Relaxed structures from a DFT study of interstitial N in Cu2O (Pn-3m)

They can include metastable forms and reference structures, such as a clean host or a free molecule. Learned potentials proposed many of the starting structures, and made any amorphous part.

A periodic cell (36 Cu, 1 N and 18 O atoms, charge +1, net moment 2 μB), relaxed in DD-RSH-CAM:
55
Lattice="0 -4.2466 -8.4931 -8.4931 0 4.2466 -4.2466 8.4931 0" pbc="T T T"
O -3.265 1.215 -7.524
Cu -2.216 0.18 -6.427
Cu -4.32 2.198 -6.401
Cu -4.333 -2.081 -6.306
Cu -6.421 4.282 -6.283
O -5.489 -1.084 -5.261
O -1.109 -0.795 -5.341
O -9.371 3.181 -5.278
O -5.331 3.211 -5.26
Cu -1.923 -2.029 -4.268
Cu -4.337 -0.022 -4.281
Cu -2.165 2.117 -4.294
Cu -10.575 2.169 -4.313
Cu -4.182 4.263 -4.282
Cu -6.591 -2.203 -4.193
Cu -8.506 0.011 -4.199
Cu -6.368 2.128 -4.187
Cu -8.282 4.28 -4.181
O -3.2 1.01 -3.256
O -7.875 -3.212 -3.175
N -9.549 5.313 -3.231
O -6.983 5.257 -3.173
O -7.415 1.048 -3.127
Cu -2.15 -0.076 -2.235
Cu -10.778 4.324 -2.19
Cu -8.293 6.284 -2.211
Cu -4.168 6.334 -2.216
Cu -8.712 -1.991 -2.132
Cu -6.309 -0.012 -2.095
Cu -4.195 2.015 -2.094
Cu -8.509 2.118 -2.093
Cu -6.099 4.12 -2.071
O -5.381 7.298 -1.216
O -5.13 -1.072 -1.137
O -9.666 3.207 -1.142
O -5.215 3.004 -0.938
Cu -0.272 -0.072 -0.066
Cu -8.549 4.197 -0.058
Cu -6.393 6.266 -0.106
Cu -10.492 6.414 -0.066
Cu -4.198 0.015 0.026
Cu -8.479 0.099 0.044
Cu -4.232 4.225 0.02
Cu -6.356 2.03 0.119
Cu -2.203 2.171 0.062
O -11.551 5.319 0.962
O -7.458 5.26 0.98
O -7.433 1.03 1.229
O -3.234 1.102 1.166
Cu -6.441 4.218 2.087
Cu -10.574 4.26 2.108
Cu -8.425 6.341 2.095
Cu -6.293 -0.056 2.191
Cu -8.513 2.113 2.228
O -9.582 3.193 3.234

A periodic cell (36 Cu, 1 N and 18 O atoms, net moment 1 μB), relaxed in DD-RSH-CAM:
55
Lattice="0 -4.2466 -8.4931 -8.4931 0 4.2466 -4.2466 8.4931 0" pbc="T T T"
O -3.213 1.141 -7.538
Cu -4.294 2.157 -6.445
Cu -6.378 4.284 -6.355
Cu -4.307 -2.138 -6.277
Cu -2.302 0.171 -6.284
O -9.177 2.771 -5.579
O -5.322 3.19 -5.319
O -5.412 -1.158 -5.146
O -1.395 -0.697 -4.938
Cu -10.466 1.977 -4.436
Cu -8.555 4.048 -4.374
Cu -2.215 2.177 -4.293
Cu -4.253 4.249 -4.256
Cu -8.478 -0.006 -4.228
Cu -4.32 -0.024 -4.169
Cu -6.362 2.102 -4.246
Cu -2.295 -2.059 -4.083
Cu -6.632 -2.081 -4.021
N -10.348 4.557 -4.026
O -7.443 1.074 -3.15
O -3.18 1.055 -3.183
O -7.541 5.154 -3.225
O -7.878 -2.755 -2.79
Cu -8.618 2.132 -2.176
Cu -6.374 4.189 -2.193
Cu -10.912 4.456 -2.163
Cu -6.367 0.039 -2.061
Cu -2.076 0.066 -2.077
Cu -4.223 2.116 -2.142
Cu -8.517 6.301 -2.13
Cu -4.193 6.403 -2.148
Cu -8.853 -1.73 -1.742
O -9.779 3.246 -1.239
O -5.268 -1.062 -1.062
O -5.282 3.183 -1.115
O -5.18 7.54 -1.065
Cu -8.507 4.13 -0.222
Cu -6.207 6.326 -0.157
Cu -4.216 4.255 -0.071
Cu -4.212 0.015 0.012
Cu -6.285 2.114 -0.01
Cu -2.12 2.157 0.043
Cu -10.584 6.376 0.01
Cu -8.522 0.189 0.173
O -7.175 5.016 0.714
O -11.657 5.289 1.041
O -7.258 1.086 1.141
O -3.206 1.113 1.114
Cu -8.177 6.036 1.816
Cu -6.148 -0.163 2.094
Cu -8.403 2.12 2.15
Cu -6.274 4.093 2.051
Cu -10.584 4.203 2.101
O -9.508 3.157 3.19
Cu -12.117 8.264 3.964

A periodic cell (36 Cu, 1 N and 18 O atoms, charge -1, net moment 2 μB), relaxed in DD-RSH-CAM:
55
Lattice="0 -4.2466 -8.4931 -8.4931 0 4.2466 -4.2466 8.4931 0" pbc="T T T"
O -3.19 1.09 -7.517
Cu -4.262 2.128 -6.439
Cu -4.278 -2.16 -6.261
Cu -2.268 0.151 -6.254
Cu -6.377 4.262 -6.347
O -9.178 2.74 -5.576
O -5.289 3.165 -5.328
O -5.389 -1.156 -5.148
O -1.358 -0.702 -4.906
Cu -10.475 1.989 -4.413
Cu -8.478 4.006 -4.383
Cu -8.49 -0.013 -4.257
Cu -6.396 2.117 -4.254
Cu -2.219 2.192 -4.31
Cu -4.316 -0.011 -4.162
Cu -4.26 4.253 -4.247
Cu -2.313 -2.052 -4.092
N -10.353 4.543 -4.078
Cu -6.606 -2.069 -4.022
O -3.173 1.073 -3.186
O -7.585 5.2 -3.216
O -7.446 1.042 -3.148
O -7.883 -2.751 -2.813
Cu -8.607 2.15 -2.206
Cu -4.226 2.134 -2.155
Cu -6.419 4.192 -2.21
Cu -10.909 4.453 -2.2
Cu -6.371 0.019 -2.056
Cu -2.1 0.071 -2.072
Cu -8.563 6.324 -2.124
Cu -4.233 6.428 -2.117
Cu -8.835 -1.738 -1.73
O -9.784 3.257 -1.262
O -5.284 3.207 -1.142
O -5.276 -1.05 -1.018
O -5.237 7.542 -1.035
Cu -8.519 4.129 -0.234
Cu -4.218 4.242 -0.066
Cu -6.239 6.307 -0.138
Cu -4.197 0.021 0.031
Cu -6.266 2.129 -0.027
Cu -2.096 2.146 0.006
Cu -10.604 6.401 0.05
Cu -8.486 0.188 0.187
O -7.176 4.972 0.715
O -7.222 1.097 1.137
O -3.171 1.122 1.097
O -11.701 5.326 1.067
Cu -8.165 6.008 1.825
Cu -6.133 -0.152 2.144
Cu -8.39 2.126 2.128
Cu -6.273 4.075 2.06
Cu -10.603 4.229 2.078
O -9.526 3.162 3.134
Cu -12.162 8.294 3.972

A periodic cell (36 Cu, 1 N and 18 O atoms, charge -2, net moment 1 μB), relaxed in DD-RSH-CAM:
55
Lattice="0 -4.2466 -8.4931 -8.4931 0 4.2466 -4.2466 8.4931 0" pbc="T T T"
O -2.861 0.983 -7.041
Cu -6.192 3.827 -7.048
Cu -4.176 -2.053 -6.312
Cu -4.041 2.174 -6.184
Cu -1.891 -0.204 -6.139
O -5.176 -0.808 -5.409
O -9.732 3.133 -5.359
O -0.897 -1.375 -5.181
O -5.103 3.301 -5.116
Cu -6.219 -1.896 -4.402
Cu -8.504 -0.034 -4.251
Cu -4.253 0.283 -4.256
Cu -8.595 4.113 -4.342
Cu -2.119 -2.353 -4.156
Cu -6.278 2.251 -4.21
Cu -10.585 2.027 -4.117
Cu -4.082 4.39 -4.085
Cu -12.476 4 -3.991
O -7.243 -2.993 -3.406
O -7.388 1.091 -3.296
O -3.304 1.494 -3.215
O -7.558 5.054 -3.213
Cu -2.401 0.139 -2.436
Cu -10.492 4.411 -2.277
Cu -8.349 -2.19 -2.192
Cu -4.251 -2.162 -2.214
Cu -6.334 0.072 -2.204
Cu -8.46 2.117 -2.216
Cu -4.351 6.405 -2.189
Cu -4.263 2.404 -1.958
Cu -6.405 4.203 -2.021
O -6.056 7.049 -1.969
O -5.276 -0.986 -1.165
O -9.538 3.225 -1.224
O -5.274 3.357 -0.798
Cu -6.732 6.342 -0.314
Cu -10.608 2.338 -0.055
Cu -8.578 4.239 -0.065
Cu -8.467 -0.102 0.038
Cu -4.27 0.038 0.002
Cu -10.523 6.457 -0.023
Cu -2.177 2.022 0.124
Cu -6.375 2.212 0.101
Cu -4.639 4.958 0.053
N -4.974 6.755 0.665
O -7.509 1.115 1.04
O -7.641 5.266 1.075
O -3.239 0.982 1.203
O -11.477 5.458 1.193
Cu -6.505 0.004 2.103
Cu -6.403 4.381 2.088
Cu -8.637 6.354 2.111
Cu -8.589 2.077 2.168
Cu -10.575 4.275 2.265
O -9.625 3.084 3.297

A periodic cell (36 Cu, 1 N and 18 O atoms, charge -3), relaxed in DD-RSH-CAM:
55
Lattice="0 -4.2466 -8.4931 -8.4931 0 4.2466 -4.2466 8.4931 0" pbc="T T T"
O -3.147 1.13 -7.535
Cu -4.214 2.208 -6.458
Cu -6.165 -0.259 -6.358
Cu -2.263 0.189 -6.265
Cu -6.371 4.259 -6.349
Cu -4.262 -2.245 -6.205
O -5.307 3.153 -5.299
O -5.292 -1.185 -5.069
O -1.378 -0.659 -4.896
Cu -10.413 2.195 -4.416
Cu -8.499 4.082 -4.38
Cu -8.507 -0.017 -4.263
Cu -6.42 2.108 -4.26
Cu -4.271 4.302 -4.277
Cu -4.276 0.016 -4.165
N -10.489 4.3 -4.2
Cu -6.643 -2.161 -4.035
Cu -2.271 -2.023 -4.049
O -7.48 1.073 -3.153
O -3.173 1.14 -3.223
O -7.48 5.216 -3.159
O -8.094 -2.795 -2.856
Cu -8.636 2.218 -2.256
Cu -4.207 2.171 -2.165
Cu -6.338 4.218 -2.169
Cu -10.945 4.462 -2.186
Cu -6.424 -0.019 -2.103
Cu -2.171 0.123 -2.078
Cu -8.596 6.275 -2.137
Cu -4.292 6.486 -2.079
Cu -8.922 -1.734 -1.75
O -9.725 3.288 -1.19
O -5.312 -1.066 -1.059
O -5.234 3.21 -1.111
O -5.398 7.562 -1.017
Cu -8.429 4.056 -0.183
Cu -10.67 2.239 -0.053
Cu -4.155 4.259 -0.057
Cu -6.229 6.236 -0.108
Cu -4.254 -0.015 0.04
Cu -6.239 2.113 -0.041
Cu -2.084 2.141 0.021
Cu -10.656 6.409 0.028
Cu -8.492 0.212 0.181
O -7.022 4.807 0.734
O -7.217 1.105 1.106
O -3.195 1.092 1.073
O -11.757 5.379 1.098
Cu -8.057 5.886 1.748
Cu -10.614 4.321 2.102
Cu -6.125 -0.119 2.212
Cu -8.368 2.105 2.183
O -9.032 6.953 2.725
O -9.564 3.181 3.111
Cu -12.291 8.269 3.971

A periodic cell (36 Cu, 1 N and 18 O atoms, charge -1), relaxed in DD-RSH-CAM:
55
Lattice="0 -4.2466 -8.4931 -8.4931 0 4.2466 -4.2466 8.4931 0" pbc="T T T"
O -3.199 1.11 -7.484
Cu -6.275 -0.162 -6.36
Cu -4.257 2.171 -6.417
Cu -6.363 4.293 -6.366
Cu -2.26 0.132 -6.263
Cu -4.299 -2.167 -6.232
O -9.267 2.766 -5.554
O -5.322 3.193 -5.33
O -5.409 -1.173 -5.093
O -1.322 -0.78 -4.976
Cu -10.498 2.025 -4.351
Cu -8.533 4.025 -4.385
Cu -6.384 2.126 -4.257
Cu -2.179 2.172 -4.273
Cu -4.25 4.276 -4.283
N -10.445 4.634 -4.324
Cu -8.489 0.015 -4.239
Cu -4.319 -0.021 -4.157
Cu -2.272 -2.09 -4.107
Cu -6.642 -2.063 -3.983
O -3.195 1.078 -3.191
O -7.544 5.177 -3.223
O -7.427 1.074 -3.147
O -7.862 -2.832 -2.916
Cu -8.565 2.141 -2.161
Cu -6.389 4.208 -2.192
Cu -10.806 4.396 -2.198
Cu -6.358 0.021 -2.065
Cu -2.129 0.058 -2.093
Cu -4.236 2.145 -2.15
Cu -8.528 6.292 -2.127
Cu -4.244 6.408 -2.144
Cu -8.776 -1.776 -1.828
O -9.69 3.217 -1.168
O -5.282 3.212 -1.114
O -5.281 7.506 -1.067
O -5.248 -1.059 -1.049
Cu -8.47 4.126 -0.149
Cu -6.254 6.309 -0.1
Cu -4.195 0.016 0.03
Cu -6.289 2.135 -0.023
Cu -2.09 2.158 0.031
Cu -4.223 4.263 -0.044
Cu -10.585 6.374 0.001
Cu -8.503 0.155 0.152
O -7.173 5.014 0.819
O -7.262 1.09 1.106
O -3.186 1.136 1.105
O -11.68 5.323 1.053
Cu -8.213 6.043 1.883
Cu -6.137 -0.137 2.099
Cu -8.414 2.127 2.124
Cu -10.594 4.24 2.088
O -9.525 3.176 3.162
Cu -12.232 8.304 3.916

A periodic cell (36 Cu and 18 O atoms), relaxed in HSE06:
54
Lattice="0 -4.2466 -8.4931 -8.4931 0 4.2466 -4.2466 8.4931 0" pbc="T T T"
O -3.187 1.076 -7.431
Cu -4.241 -2.118 -6.354
Cu -4.248 2.133 -6.366
Cu -6.363 4.256 -6.357
Cu -2.134 0.03 -6.347
O -5.309 -1.065 -5.292
O -1.083 -1.013 -5.257
O -9.528 3.154 -5.318
O -5.315 3.182 -5.298
Cu -10.602 2.115 -4.251
Cu -8.489 4.231 -4.25
Cu -8.487 -4.216 -4.219
Cu -6.379 -2.105 -4.22
Cu -2.141 -2.103 -4.22
Cu -8.489 0.004 -4.24
Cu -4.243 -0.003 -4.232
Cu -6.372 2.117 -4.235
Cu -2.125 2.124 -4.243
Cu -4.251 4.25 -4.242
O -7.43 1.06 -3.166
O -3.174 1.058 -3.173
O -7.448 5.306 -3.181
O -7.447 -3.145 -3.146
Cu -8.52 -2.075 -2.075
Cu -4.249 -2.118 -2.114
Cu -6.362 0.009 -2.102
Cu -2.1 0.011 -2.111
Cu -8.499 2.128 -2.12
Cu -4.237 2.127 -2.123
Cu -10.633 4.269 -2.106
Cu -6.375 4.251 -2.127
Cu -4.226 6.384 -2.117
O -9.57 3.189 -1.068
O -5.301 3.196 -1.073
O -5.275 7.452 -1.052
O -5.292 -1.048 -1.044
Cu -8.478 0.029 0.037
Cu -4.226 0.015 0.014
Cu -6.345 2.137 0.008
Cu -2.111 2.142 0.006
Cu -8.485 4.242 -0.017
Cu -4.243 4.258 -0.006
Cu -10.608 6.381 0.008
Cu -6.338 6.376 -0.007
O -7.398 5.293 1.033
O -7.389 1.077 1.088
O -3.166 1.083 1.075
O -11.676 5.315 1.059
Cu -6.335 -0.01 2.13
Cu -8.469 2.132 2.136
Cu -6.355 4.237 2.117
Cu -10.611 4.252 2.115
Cu -8.459 6.344 2.103
O -9.548 3.195 3.179

A periodic cell (36 Cu and 18 O atoms), relaxed in DD-RSH-CAM:
54
Lattice="0 -4.2466 -8.4931 -8.4931 0 4.2466 -4.2466 8.4931 0" pbc="T T T"
O -3.188 1.077 -7.432
Cu -4.246 -2.118 -6.357
Cu -6.361 -0.003 -6.372
Cu -2.13 0.021 -6.36
Cu -4.251 2.133 -6.367
Cu -6.369 4.256 -6.362
O -5.312 -1.064 -5.293
O -1.071 -1.034 -5.288
O -9.536 3.171 -5.317
O -5.317 3.185 -5.302
Cu -10.608 2.122 -4.253
Cu -8.497 -4.216 -4.224
Cu -6.384 -2.103 -4.221
Cu -2.134 -2.106 -4.234
Cu -8.494 0.01 -4.242
Cu -4.243 0.001 -4.239
Cu -6.374 2.123 -4.237
Cu -2.125 2.125 -4.248
Cu -8.487 4.24 -4.247
Cu -4.254 4.252 -4.244
O -7.432 1.064 -3.17
O -3.178 1.063 -3.179
O -7.442 5.311 -3.177
O -7.457 -3.142 -3.146
Cu -8.505 -2.096 -2.101
Cu -4.249 -2.117 -2.113
Cu -6.365 0.01 -2.108
Cu -2.109 0.008 -2.12
Cu -8.499 2.131 -2.12
Cu -4.24 2.128 -2.124
Cu -10.637 4.27 -2.108
Cu -6.374 4.252 -2.122
Cu -4.235 6.383 -2.121
O -9.571 3.191 -1.07
O -5.303 3.193 -1.068
O -5.288 7.449 -1.058
O -5.298 -1.048 -1.049
Cu -8.487 0.02 0.018
Cu -4.234 0.017 0.01
Cu -6.359 2.137 0.005
Cu -2.119 2.141 0
Cu -8.487 4.25 -0.011
Cu -4.247 4.258 -0.003
Cu -10.612 6.383 0.006
Cu -6.349 6.378 -0.006
O -7.408 5.304 1.046
O -7.411 1.076 1.077
O -3.173 1.082 1.071
O -11.68 5.317 1.058
Cu -6.348 -0.001 2.125
Cu -8.482 2.136 2.129
Cu -10.616 4.257 2.117
Cu -8.469 6.359 2.112
O -9.553 3.199 3.178
